Relaxed structures: AuGeSb

A uniaxial stress strained AuGeSb along [110]. Positive strain is tensile. The atoms and the rest of the lattice relaxed, so that the only stress is the imposed one.

AuGeSb (F-43m), relaxed in rev-vdW-DF2 (VASP):
{"group": "F-43m", "cell": {"a": 6.578}, "sites": [["Au", "4a", 0, 0, 0], ["Ge", "4d", 0.25, 0.25, 0.75], ["Sb", "4c", 0.25, 0.25, 0.25]]}

AuGeSb (F-43m), relaxed in r2SCAN-L (VASP):
{"group": "F-43m", "cell": {"a": 6.6}, "sites": [["Au", "4a", 0, 0, 0], ["Ge", "4d", 0.25, 0.25, 0.75], ["Sb", "4c", 0.25, 0.25, 0.25]]}

AuGeSb (F-43m), +1% uniaxial strain along [110], relaxed in r2SCAN (VASP):
{"group": "Imm2", "cell": {"a": 4.608, "b": 4.676, "c": 6.522}, "sites": [["Au", "2a", 0, 0, 0.0009], ["Ge", "2b", 0, 0.5, 0.7504], ["Sb", "2b", 0, 0.5, 0.2487]]}

AuGeSb (F-43m), +1% uniaxial strain along [110], relaxed in PBEsol (GPAW):
{"group": "Imm2", "cell": {"a": 4.575, "b": 4.644, "c": 6.482}, "sites": [["Au", "2a", 0, 0, 0.0007], ["Ge", "2b", 0, 0.5, 0.7508], ["Sb", "2b", 0, 0.5, 0.2484]]}

AuGeSb (F-43m), +1% uniaxial strain along [110], relaxed in MS2 (GPAW):
{"group": "Imm2", "cell": {"a": 4.565, "b": 4.632, "c": 6.461}, "sites": [["Au", "2a", 0, 0, 0.0007], ["Ge", "2b", 0, 0.5, 0.7508], ["Sb", "2b", 0, 0.5, 0.2485]]}

AuGeSb (F-43m), +1% uniaxial strain along [110], relaxed in r2SCAN-L (VASP):
{"group": "Imm2", "cell": {"a": 4.643, "b": 4.713, "c": 6.576}, "sites": [["Au", "2a", 0, 0, 0.0009], ["Ge", "2b", 0, 0.5, 0.7505], ["Sb", "2b", 0, 0.5, 0.2486]]}

AuGeSb (F-43m), +2% uniaxial strain along [110], relaxed in r2SCAN (VASP):
{"group": "Imm2", "cell": {"a": 4.587, "b": 4.723, "c": 6.501}, "sites": [["Au", "2a", 0, 0, 0.0018], ["Ge", "2b", 0, 0.5, 0.7505], ["Sb", "2b", 0, 0.5, 0.2476]]}

AuGeSb (F-43m), +2% uniaxial strain along [110], relaxed in PBEsol (GPAW):
{"group": "Imm2", "cell": {"a": 4.554, "b": 4.69, "c": 6.461}, "sites": [["Au", "2a", 0, 0, 0.9985], ["Ge", "2b", 0, 0.5, 0.2485], ["Sb", "2b", 0, 0.5, 0.753]]}

AuGeSb (F-43m), +2% uniaxial strain along [110], relaxed in MS2 (GPAW):
{"group": "Imm2", "cell": {"a": 4.546, "b": 4.678, "c": 6.44}, "sites": [["Au", "2a", 0, 0, 0.0014], ["Ge", "2b", 0, 0.5, 0.7514], ["Sb", "2b", 0, 0.5, 0.2472]]}

AuGeSb (F-43m), +2% uniaxial strain along [110], relaxed in r2SCAN-L (VASP):
{"group": "Imm2", "cell": {"a": 4.619, "b": 4.76, "c": 6.558}, "sites": [["Au", "2a", 0, 0, 0.0019], ["Ge", "2b", 0, 0.5, 0.7506], ["Sb", "2b", 0, 0.5, 0.2475]]}

AuGeSb (F-43m), +3% uniaxial strain along [110], relaxed in r2SCAN (VASP):
{"group": "Imm2", "cell": {"a": 4.563, "b": 4.769, "c": 6.484}, "sites": [["Au", "2a", 0, 0, 0.0029], ["Ge", "2b", 0, 0.5, 0.7506], ["Sb", "2b", 0, 0.5, 0.2465]]}

AuGeSb (F-43m), +3% uniaxial strain along [110], relaxed in PBEsol (GPAW):
{"group": "Imm2", "cell": {"a": 4.532, "b": 4.736, "c": 6.444}, "sites": [["Au", "2a", 0, 0, 0.0023], ["Ge", "2b", 0, 0.5, 0.752], ["Sb", "2b", 0, 0.5, 0.2457]]}

AuGeSb (F-43m), +3% uniaxial strain along [110], relaxed in rev-vdW-DF2 (VASP):
{"group": "Imm2", "cell": {"a": 4.571, "b": 4.791, "c": 6.533}, "sites": [["Au", "2a", 0, 0, 0.0023], ["Ge", "2b", 0, 0.5, 0.7526], ["Sb", "2b", 0, 0.5, 0.2451]]}

AuGeSb (F-43m), +3% uniaxial strain along [110], relaxed in MS2 (GPAW):
{"group": "Imm2", "cell": {"a": 4.524, "b": 4.724, "c": 6.422}, "sites": [["Au", "2a", 0, 0, 0.9978], ["Ge", "2b", 0, 0.5, 0.2481], ["Sb", "2b", 0, 0.5, 0.7541]]}

AuGeSb (F-43m), +3% uniaxial strain along [110], relaxed in r2SCAN-L (VASP):
{"group": "Imm2", "cell": {"a": 4.595, "b": 4.807, "c": 6.541}, "sites": [["Au", "2a", 0, 0, 0.003], ["Ge", "2b", 0, 0.5, 0.7505], ["Sb", "2b", 0, 0.5, 0.2465]]}

AuGeSb (F-43m), +3% uniaxial strain along [110], other dimensions held, relaxed in r2SCAN (VASP):
{"group": "Imm2", "cell": {"a": 4.63, "b": 4.769, "c": 6.548}, "sites": [["Au", "2a", 0, 0, 0.002], ["Ge", "2b", 0, 0.5, 0.7498], ["Sb", "2b", 0, 0.5, 0.2481]]}

AuGeSb (F-43m), +3% uniaxial strain along [110], other dimensions held, relaxed in PBEsol (GPAW):
{"group": "Imm2", "cell": {"a": 4.598, "b": 4.736, "c": 6.503}, "sites": [["Au", "2a", 0, 0, 0.0016], ["Ge", "2b", 0, 0.5, 0.751], ["Sb", "2b", 0, 0.5, 0.2473]]}

AuGeSb (F-43m), +3% uniaxial strain along [110], other dimensions held, relaxed in MS2 (GPAW):
{"group": "Imm2", "cell": {"a": 4.586, "b": 4.724, "c": 6.486}, "sites": [["Au", "2a", 0, 0, 0.0015], ["Ge", "2b", 0, 0.5, 0.7511], ["Sb", "2b", 0, 0.5, 0.2474]]}

AuGeSb (F-43m), +3% uniaxial strain along [110], other dimensions held, relaxed in r2SCAN-L (VASP):
{"group": "Imm2", "cell": {"a": 4.667, "b": 4.807, "c": 6.6}, "sites": [["Au", "2a", 0, 0, 0.0022], ["Ge", "2b", 0, 0.5, 0.7494], ["Sb", "2b", 0, 0.5, 0.2484]]}
